Relaxed structures: MnZn

In MnZn, every Zn atom was replaced by Au or Hg. Each began in the structure of MnZn, and the atoms and the lattice relaxed within its symmetry.

MnZn (Pm-3m), spin-polarized, relaxed in PBE (VASP):
{"group": "Pm-3m", "cell": {"a": 3.025}, "sites": [["Mn", "1a", 0, 0, 0], ["Zn", "1b", 0.5, 0.5, 0.5]]}

MnAu (Pm-3m), spin-polarized, relaxed in PBE (VASP):
{"group": "Pm-3m", "cell": {"a": 3.198}, "sites": [["Au", "1b", 0.5, 0.5, 0.5], ["Mn", "1a", 0, 0, 0]]}

MnAu (Pm-3m), held on the lattice of MnZn, spin-polarized, relaxed in PBE (VASP):
{"group": "Pm-3m", "cell": {"a": 3.025}, "sites": [["Au", "1b", 0.5, 0.5, 0.5], ["Mn", "1a", 0, 0, 0]]}
